Relaxed structures: K2Bi8Se13

In K2Bi8Se13, one Bi atom in 16 (site 2 of 4) was replaced by As or Sb. All runs used one cell of 46 atoms, in which the atoms and the lattice relaxed.

K2Bi8Se13 (P-1), relaxed in HSE06 (our DFT code):
{"group": "P-1", "cell": {"a": 4.178, "b": 12.303, "c": 13.921, "alpha": 93.0, "beta": 98.63, "gamma": 90.0}, "sites": [["Bi", "2i", 0.0753, 0.2056, 0.1505], ["Bi", "2i", 0.1886, 0.9579, 0.3772], ["Bi", "2i", 0.2831, 0.6294, 0.5662], ["Bi", "2i", 0.4417, 0.1163, 0.8834], ["K", "2i", 0.4116, 0.4443, 0.8232], ["Se", "1a", 0, 0, 0], ["Se", "2i", 0.1084, 0.7784, 0.2168], ["Se", "2i", 0.1404, 0.3834, 0.2807], ["Se", "2i", 0.2574, 0.1402, 0.5147], ["Se", "2i", 0.2893, 0.4122, 0.5787], ["Se", "2i", 0.3706, 0.9292, 0.7412], ["Se", "2i", 0.48, 0.7026, 0.9601]]}

K2Bi8Se13 (P-1), relaxed in r2SCAN+D3(BJ) (our DFT code):
{"group": "P-1", "cell": {"a": 4.162, "b": 12.13, "c": 13.753, "alpha": 91.75, "beta": 98.7, "gamma": 90.01}, "sites": [["Bi", "2i", 0.0752, 0.2058, 0.1503], ["Bi", "2i", 0.1887, 0.953, 0.3775], ["Bi", "2i", 0.2814, 0.6328, 0.5627], ["Bi", "2i", 0.4412, 0.1213, 0.8824], ["K", "2i", 0.4133, 0.4487, 0.8267], ["Se", "1a", 0, 0, 0], ["Se", "2i", 0.1109, 0.7702, 0.2219], ["Se", "2i", 0.1405, 0.3826, 0.281], ["Se", "2i", 0.2542, 0.1429, 0.5083], ["Se", "2i", 0.2914, 0.4114, 0.5829], ["Se", "2i", 0.3705, 0.9293, 0.7409], ["Se", "2i", 0.4819, 0.6971, 0.9638]]}

K2Bi8Se13 (P-1), relaxed in rev-vdW-DF2 (CP2K):
{"group": "P-1", "cell": {"a": 4.232, "b": 12.245, "c": 13.943, "alpha": 91.66, "beta": 98.72, "gamma": 90.0}, "sites": [["Bi", "2i", 0.0746, 0.2059, 0.1496], ["Bi", "2i", 0.1888, 0.9512, 0.3776], ["Bi", "2i", 0.2821, 0.6327, 0.564], ["Bi", "2i", 0.4409, 0.1211, 0.8817], ["K", "2i", 0.4134, 0.4489, 0.8268], ["Se", "1a", 0, 0, 0], ["Se", "2i", 0.1114, 0.7678, 0.223], ["Se", "2i", 0.1399, 0.3859, 0.2799], ["Se", "2i", 0.2535, 0.1444, 0.5068], ["Se", "2i", 0.2917, 0.4083, 0.5835], ["Se", "2i", 0.3702, 0.9291, 0.7402], ["Se", "2i", 0.4824, 0.6953, 0.9643]]}

As substituting for Bi (site 2 of 4) in K2Bi8Se13 (P-1), 1 in 16, relaxed in HSE06 (our DFT code):
46
Lattice="-0.0038 8.3641 -0.0014 -0.608 -0.0018 12.2613 13.752 -2.0971 -0.1322" pbc="T T T"
Se 13.718 2.091 -0.13
Bi 8.588 2.102 0.416
Bi 8.603 6.249 0.432
Se 3.529 2.168 0.88
Se 3.541 6.191 0.874
Bi 12.112 0.005 1.295
Bi 12.116 4.168 1.32
Se 6.934 -0.011 1.555
Se 7.022 4.177 1.65
Bi 2.023 4.171 2.367
Bi 1.871 0.01 2.573
Se 10.644 2.086 2.611
Se 10.599 6.269 2.586
Se 0.31 6.314 3.621
Se 0.351 2.051 3.651
Bi 5.699 2.094 4.49
Bi 5.685 6.258 4.483
Se 3.604 4.181 4.65
Se 3.592 -0.011 4.718
Se 7.678 -0.002 4.939
Se 7.692 4.175 4.947
K 11.033 -0.015 5.3
K 11.053 4.189 5.319
K 2.081 2.08 6.813
K 2.084 6.276 6.822
Se 5.437 2.097 7.163
Se 5.438 6.257 7.158
Se 9.53 2.079 7.427
Se 9.524 6.278 7.424
Bi 7.374 -0.002 7.615
Bi 7.475 4.176 7.607
Se 12.764 -0.009 8.485
Se 12.776 4.178 8.489
Se 2.496 4.181 9.521
Se 2.54 0.004 9.551
Bi 11.215 2.08 9.611
Bi 11.204 6.272 9.607
Se 6.044 1.837 10.57
Se 6.016 6.507 10.561
Bi 1.128 2.048 10.825
Bi 1.121 6.316 10.812
Se 9.533 4.169 11.233
Se 9.628 -0.006 11.28
As 4.937 -0.011 11.749
Bi 4.499 4.2 11.808
Se 13.134 6.265 12.126

As substituting for Bi (site 2 of 4) in K2Bi8Se13 (P-1), 1 in 16, relaxed in PBEsol (our DFT code):
46
Lattice="0 8.2704 -0.0001 -0.468 -0.0002 12.0272 13.4857 -2.0675 0.0139" pbc="T T T"
Bi 8.346 2.047 0.553
Bi 8.354 6.222 0.561
Se 3.546 2.053 0.884
Se 3.549 6.219 0.881
Bi 11.858 0.01 1.449
Bi 11.837 4.127 1.442
Se 6.659 -0.003 1.665
Se 6.812 4.137 1.777
Bi 1.998 4.133 2.388
Bi 1.927 0.003 2.462
Se 10.354 6.208 2.745
Se 10.357 2.064 2.755
Se 0.359 2.068 3.613
Se 0.332 6.203 3.586
Bi 5.709 2.071 4.393
Bi 5.708 6.197 4.392
Se 3.605 -0.004 4.641
Se 3.598 4.138 4.628
Se 7.668 0.001 4.914
Se 7.677 4.132 4.948
K 10.947 -0.004 5.396
K 10.955 4.138 5.405
K 2.083 2.054 6.656
K 2.084 6.215 6.656
Se 5.344 2.074 7.089
Se 5.347 6.195 7.089
Se 9.418 2.061 7.404
Se 9.41 6.209 7.398
Bi 7.283 0.001 7.62
Bi 7.326 4.132 7.627
Se 12.687 -0.01 8.423
Se 12.693 4.147 8.421
Se 2.658 4.134 9.284
Se 2.79 0.002 9.379
Bi 11.104 2.07 9.583
Bi 11.087 6.201 9.578
Se 6.046 6.431 10.35
Se 6.048 1.839 10.351
Bi 1.244 2.035 10.606
Bi 1.246 6.237 10.605
Se 9.453 4.13 11.119
Se 9.529 0.005 11.154
As 4.751 -0.004 11.519
Bi 4.597 4.139 11.518
Se -0.463 4.14 12.021
Se -0.465 8.267 12.026

As substituting for Bi (site 2 of 4) in K2Bi8Se13 (P-1), 1 in 16, relaxed in r2SCAN (our DFT code):
46
Lattice="-0.0023 8.3778 -0.0003 -0.5262 -0.0003 12.2311 13.7229 -2.0982 -0.0418" pbc="T T T"
Se 13.692 2.097 -0.041
Bi 8.568 2.102 0.506
Bi 8.582 6.266 0.52
Se 3.529 2.158 0.891
Se 3.536 6.216 0.886
Bi 12.089 0.007 1.402
Bi 12.088 4.177 1.42
Se 6.874 -0.007 1.611
Se 6.981 4.184 1.71
Bi 2.022 4.182 2.39
Bi 1.893 0.009 2.569
Se 10.599 2.091 2.72
Se 10.562 6.283 2.7
Se 0.316 6.319 3.646
Se 0.35 2.059 3.673
Bi 5.738 2.102 4.5
Bi 5.73 6.27 4.496
Se 3.621 -0.007 4.715
Se 3.625 4.19 4.66
Se 7.723 0 4.968
Se 7.735 4.185 4.997
K 11.062 -0.012 5.392
K 11.077 4.197 5.409
K 2.102 2.088 6.786
K 2.102 6.287 6.792
Se 5.44 2.101 7.188
Se 5.441 6.271 7.184
Se 9.551 2.085 7.49
Se 9.546 6.288 7.49
Bi 7.394 0 7.664
Bi 7.462 4.184 7.669
Se 12.825 -0.005 8.517
Se 12.835 4.188 8.521
Se 2.644 0.005 9.499
Se 2.605 4.188 9.474
Bi 11.263 2.087 9.661
Bi 11.251 6.286 9.658
Se 6.14 1.855 10.568
Se 6.122 6.513 10.561
Bi 1.216 2.051 10.78
Bi 1.209 6.328 10.771
Se 9.688 -0.004 11.324
Se 9.596 4.182 11.282
As 4.995 -0.008 11.724
Bi 4.583 4.203 11.776
Se 13.193 6.277 12.187

As substituting for Bi (site 2 of 4) in K2Bi8Se13 (P-1), 1 in 16, relaxed in LC-ωPBE (our DFT code):
46
Lattice="-0.0146 8.3782 -0.0225 -0.6293 -0.0321 12.1141 13.7555 -2.1182 -0.1492" pbc="T T T"
Se 13.682 2.027 -0.1
Bi 8.657 2.144 0.261
Bi 8.587 6.194 0.538
Se 3.579 6.111 0.816
Se 3.453 2.194 0.893
Bi 12.149 0.106 1.117
Bi 12.076 4.193 1.434
Se 6.995 4.219 1.545
Se 6.995 -0.142 1.559
Bi 2.061 4.072 2.331
Se 10.499 6.192 2.54
Bi 1.826 -0.005 2.587
Se 10.731 2.181 2.577
Se 0.482 2.028 3.649
Se 0.183 6.42 3.595
Bi 5.461 6.263 4.35
Bi 5.918 2.09 4.452
Se 3.565 -0.097 4.631
Se 3.63 4.171 4.56
Se 7.656 -0.022 4.892
Se 7.695 4.13 4.906
K 11.019 -0.035 5.17
K 11.055 4.146 5.258
K 2.103 2.056 6.743
K 2.032 6.274 6.693
Se 5.452 2.04 7.041
Se 5.397 6.239 6.992
Se 9.505 6.213 7.246
Se 9.522 2.063 7.348
Bi 7.148 -0.075 7.485
Bi 7.692 4.125 7.537
Se 12.64 -0.088 8.315
Se 12.745 4.173 8.362
Bi 11.221 6.24 9.336
Se 2.405 4.296 9.355
Se 2.44 -0.03 9.469
Bi 11.156 2.056 9.482
Se 6.138 1.671 10.439
Se 5.914 6.48 10.415
Bi 1.132 6.293 10.59
Bi 1.068 1.955 10.806
Se 9.369 4.022 10.967
Se 9.659 0.038 11.164
Bi 4.486 4.357 11.588
As 5.043 -0.065 11.674
Se 13.109 -1.978 11.927

As substituting for Bi (site 2 of 4) in K2Bi8Se13 (P-1), 1 in 16, relaxed in rev-vdW-DF2 (CP2K):
46
Lattice="-0.0004 8.4361 -0.0003 -0.4398 -0.0004 12.1975 13.7138 -2.1097 0.055" pbc="T T T"
Bi 8.491 2.087 0.603
Bi 8.5 6.345 0.612
Se 3.593 2.101 0.899
Se 3.596 6.337 0.896
Bi 12.049 0.011 1.515
Bi 12.025 4.207 1.51
Se 6.752 -0.003 1.697
Se 6.911 4.218 1.804
Bi 2.025 4.216 2.439
Bi 1.928 0.003 2.547
Se 10.527 2.105 2.864
Se 10.521 6.331 2.853
Se 0.36 2.111 3.715
Se 0.331 6.326 3.687
Bi 5.798 2.114 4.499
Bi 5.795 6.318 4.498
Se 3.647 4.22 4.728
Se 3.652 -0.005 4.752
Se 7.819 0.001 4.97
Se 7.823 4.215 5.02
K 11.151 -0.006 5.502
K 11.157 4.225 5.51
K 2.129 2.095 6.759
K 2.129 6.339 6.759
Se 5.448 2.113 7.245
Se 5.451 6.321 7.245
Se 9.622 2.105 7.511
Se 9.613 6.33 7.507
Bi 7.455 0.002 7.73
Bi 7.485 4.215 7.754
Se 12.939 -0.012 8.53
Se 12.944 4.228 8.528
Se 2.75 4.217 9.387
Se 2.872 0.002 9.472
Bi 11.346 2.109 9.725
Bi 11.328 6.324 9.721
Se 6.217 1.881 10.526
Se 6.216 6.555 10.524
Bi 1.315 2.073 10.747
Bi 1.317 6.364 10.745
Se 9.654 4.212 11.313
Se 9.741 0.004 11.352
As 4.884 -0.005 11.679
Bi 4.707 4.222 11.683
Se -0.439 4.224 12.19
Se -0.436 8.432 12.195

Sb substituting for Bi (site 2 of 4) in K2Bi8Se13 (P-1), 1 in 16, relaxed in HSE06 (our DFT code):
46
Lattice="-0.0008 8.3604 -0.0005 -0.5919 -0.0008 12.2918 13.7431 -2.0914 -0.1143" pbc="T T T"
Se 0 0 0
Bi 8.559 2.094 0.437
Bi 8.566 6.263 0.443
Se 3.52 2.147 0.879
Se 3.526 6.213 0.874
Bi 12.09 0.002 1.322
Bi 12.091 4.177 1.333
Se 6.985 -0.003 1.636
Se 7.01 4.18 1.662
Bi 1.997 4.175 2.428
Bi 1.899 0.004 2.56
Se 10.637 2.09 2.628
Se 10.61 6.269 2.613
Se 0.339 6.297 3.638
Se 0.358 2.064 3.652
Bi 5.722 2.092 4.507
Bi 5.718 6.266 4.504
Se 3.61 -0.004 4.715
Se 3.622 4.181 4.666
Se 7.698 0 4.987
Se 7.704 4.178 4.985
K 11.043 -0.008 5.344
K 11.053 4.187 5.354
K 2.094 2.09 6.82
K 2.096 6.268 6.824
Se 5.444 2.095 7.178
Se 5.445 6.263 7.176
Se 9.533 2.084 7.476
Se 9.53 6.274 7.478
Bi 7.402 0 7.659
Bi 7.441 4.178 7.65
Se 12.779 -0.003 8.533
Se 12.784 4.18 8.534
Se 2.541 0.001 9.556
Se 2.514 4.179 9.55
Bi 11.212 2.087 9.661
Bi 11.206 6.27 9.663
Se 6.106 1.981 10.546
Se 6.091 6.375 10.541
Bi 1.108 6.288 10.849
Bi 1.109 2.072 10.854
Se 9.637 -0.001 11.326
Se 9.596 4.176 11.305
Sb 4.741 -0.005 11.751
Bi 4.554 4.186 11.797
Se 13.138 2.09 12.176

Sb substituting for Bi (site 2 of 4) in K2Bi8Se13 (P-1), 1 in 16, relaxed in PBEsol (our DFT code):
46
Lattice="0.0006 8.2847 -0.0007 -0.4614 -0.001 12.0583 13.5299 -2.0701 0.0233" pbc="T T T"
Bi 8.392 2.066 0.572
Bi 8.395 6.22 0.575
Se 3.52 2.067 0.882
Se 3.522 6.218 0.88
Bi 11.895 0.004 1.467
Bi 11.888 4.14 1.465
Se 6.779 0 1.745
Se 6.828 4.144 1.774
Bi 1.977 4.141 2.431
Bi 1.943 0.001 2.468
Se 10.413 2.071 2.772
Se 10.412 6.216 2.768
Se 0.357 2.071 3.625
Se 0.348 6.214 3.615
Bi 5.745 2.073 4.415
Bi 5.745 6.211 4.414
Se 3.63 -0.001 4.641
Se 3.63 4.144 4.632
Se 7.699 0 4.961
Se 7.701 4.142 4.975
K 10.973 -0.001 5.429
K 10.977 4.144 5.432
K 2.095 2.068 6.651
K 2.095 6.216 6.651
Se 5.367 2.073 7.109
Se 5.368 6.212 7.108
Se 9.439 2.071 7.445
Se 9.437 6.215 7.443
Bi 7.316 0.001 7.659
Bi 7.325 4.142 7.664
Se 12.722 -0.004 8.456
Se 12.724 4.146 8.456
Se 2.702 -0.001 9.327
Se 2.657 4.141 9.305
Bi 11.127 2.072 9.621
Bi 11.121 6.213 9.619
Se 6.19 1.993 10.331
Se 6.189 6.289 10.33
Bi 1.206 2.058 10.616
Bi 1.207 6.225 10.615
Se 9.571 0.002 11.203
Se 9.546 4.14 11.191
Sb 4.691 -0.002 11.531
Bi 4.652 4.143 11.517
Se -0.456 4.143 12.054
Se -0.458 8.282 12.056

Sb substituting for Bi (site 2 of 4) in K2Bi8Se13 (P-1), 1 in 16, relaxed in r2SCAN (our DFT code):
46
Lattice="-0.0003 8.3771 -0.0003 -0.5114 -0.0004 12.2694 13.7173 -2.0948 -0.0253" pbc="T T T"
Se 0.002 8.376 -0.001
Bi 8.537 2.095 0.519
Bi 8.543 6.28 0.525
Se 3.519 2.132 0.89
Se 3.523 6.246 0.886
Bi 12.068 0.003 1.429
Bi 12.065 4.186 1.435
Se 6.929 -0.001 1.689
Se 6.968 4.188 1.717
Bi 1.996 4.186 2.456
Bi 1.923 0.003 2.556
Se 10.595 2.094 2.737
Se 10.576 6.284 2.726
Se 0.356 2.076 3.677
Se 0.341 6.302 3.665
Bi 5.766 2.097 4.521
Bi 5.764 6.278 4.519
Se 3.639 -0.003 4.714
Se 3.645 4.189 4.679
Se 7.746 0 5.023
Se 7.75 4.187 5.032
K 11.075 -0.006 5.436
K 11.081 4.194 5.443
K 2.12 2.095 6.8
K 2.12 6.281 6.801
Se 5.45 2.098 7.208
Se 5.452 6.278 7.206
Se 9.56 2.091 7.542
Se 9.557 6.285 7.543
Bi 7.419 0 7.711
Bi 7.441 4.187 7.712
Se 12.844 -0.002 8.571
Se 12.848 4.19 8.571
Se 2.641 0.001 9.511
Se 2.616 4.187 9.508
Bi 11.259 2.092 9.718
Bi 11.254 6.283 9.718
Se 6.201 1.998 10.555
Se 6.192 6.377 10.552
Bi 1.186 2.077 10.815
Bi 1.185 6.3 10.812
Se 9.698 0 11.373
Se 9.661 4.186 11.357
Sb 4.78 -0.004 11.739
Bi 4.638 4.192 11.768
Se 13.198 2.096 12.242

Sb substituting for Bi (site 2 of 4) in K2Bi8Se13 (P-1), 1 in 16, relaxed in r2SCAN+D3(BJ) (our DFT code):
46
Lattice="0 8.3163 -0.0002 -0.4343 -0.0004 12.1125 13.573 -2.079 0.0554" pbc="T T T"
Bi 8.438 2.078 0.598
Bi 8.442 6.237 0.603
Se 3.503 2.095 0.886
Se 3.505 6.222 0.884
Bi 11.937 0.004 1.515
Bi 11.932 4.155 1.518
Se 6.8 0 1.734
Se 6.849 4.158 1.763
Bi 1.931 0.002 2.519
Bi 1.981 4.156 2.453
Se 10.458 2.079 2.824
Se 10.448 6.238 2.817
Se 0.356 2.07 3.669
Se 0.344 6.247 3.659
Bi 5.765 2.082 4.469
Bi 5.763 6.233 4.468
Se 3.641 4.159 4.643
Se 3.639 -0.002 4.663
Se 7.729 0 5.001
Se 7.731 4.157 5.019
K 11.024 -0.004 5.476
K 11.028 4.162 5.48
K 2.106 2.078 6.688
K 2.105 6.237 6.687
Se 5.4 2.081 7.153
Se 5.401 6.234 7.152
Se 9.493 2.077 7.513
Se 9.491 6.238 7.513
Bi 7.358 0 7.689
Bi 7.368 4.157 7.696
Se 12.783 -0.002 8.498
Se 12.786 4.16 8.498
Se 2.714 0.001 9.35
Se 2.687 4.157 9.344
Bi 11.199 2.078 9.663
Bi 11.193 6.238 9.662
Se 6.251 1.994 10.432
Se 6.246 6.321 10.431
Bi 1.247 6.254 10.65
Bi 1.248 2.062 10.653
Se 9.653 0.001 11.293
Se 9.619 4.157 11.278
Sb 4.776 -0.003 11.595
Bi 4.68 4.16 11.597
Se -0.431 8.315 12.111
Se 13.136 2.081 12.164

Sb substituting for Bi (site 2 of 4) in K2Bi8Se13 (P-1), 1 in 16, relaxed in rev-vdW-DF2 (CP2K):
46
Lattice="0.0003 8.4521 -0.0004 -0.4288 -0.0006 12.2288 13.7567 -2.1126 0.0693" pbc="T T T"
Bi 8.535 2.108 0.631
Bi 8.538 6.345 0.633
Se 3.566 2.111 0.895
Se 3.567 6.341 0.893
Bi 12.083 0.004 1.54
Bi 12.076 4.223 1.539
Se 6.869 0 1.778
Se 6.918 4.227 1.805
Bi 1.957 0 2.54
Bi 1.995 4.225 2.495
Se 10.582 2.113 2.889
Se 10.58 6.341 2.884
Se 0.361 2.112 3.727
Se 0.352 6.339 3.718
Bi 5.835 2.115 4.52
Bi 5.834 6.336 4.52
Se 3.679 -0.002 4.748
Se 3.679 4.227 4.736
Se 7.852 0 5.022
Se 7.852 4.225 5.04
K 11.182 -0.002 5.541
K 11.186 4.23 5.544
K 2.143 2.109 6.753
K 2.145 6.341 6.755
Se 5.473 2.114 7.265
Se 5.474 6.338 7.265
Se 9.648 2.113 7.556
Se 9.645 6.34 7.555
Bi 7.487 0.001 7.771
Bi 7.492 4.225 7.782
Se 12.975 -0.002 8.57
Se 12.976 4.23 8.569
Se 2.787 0 9.422
Se 2.75 4.225 9.406
Bi 11.368 2.114 9.768
Bi 11.363 6.339 9.768
Se 6.364 2.04 10.514
Se 6.363 6.411 10.513
Bi 1.278 2.099 10.758
Bi 1.279 6.352 10.757
Se 9.783 0.002 11.407
Se 9.756 4.225 11.397
Sb 4.813 -0.002 11.69
Bi 4.769 4.226 11.677
Se -0.425 4.227 12.224
Se -0.425 8.45 12.227
